Relaxed structures: GeSb2Te4

Films of GeSb2Te4 with (10-11) faces were cut to different thicknesses. Each has the bulk's composition, and bare surfaces. Indices refer to the conventional cell of the ordered crystal (R-3m). The in-plane lattice was held at the bulk's, and all atoms relaxed.

GeSb2Te4 (R-3m), relaxed in PBE (Quantum ESPRESSO):
{"group": "R-3m", "cell": {"a": 4.322, "c": 39.4}, "sites": [["Ge", "3a", 0, 0, 0], ["Sb", "6c", 0, 0, 0.1408], ["Te", "6c", 0, 0, 0.2917], ["Te", "6c", 0, 0, 0.4298]]}

The (10-11) surface of GeSb2Te4 (R-3m), 7.5 Å film, relaxed in PBE (Quantum ESPRESSO):
14
Lattice="13.3717 -0.0007 0 -0.6983 4.2653 0 0 0 19.9338" pbc="T T F"
Te 7.904 3.484 5.916
Sb 7 1.146 7.318
Te 1.435 0.235 7.405
Ge -0.23 2.152 8.585
Te 10.576 3.921 8.776
Sb 4.614 2.945 8.977
Te 8.721 1.428 9.725
Te 3.255 0.533 10.209
Sb 6.664 3.281 10.956
Te 0.701 2.305 11.158
Ge 11.507 4.074 11.349
Te 10.541 1.726 12.528
Sb 4.975 0.815 12.616
Te 3.373 2.742 14.018
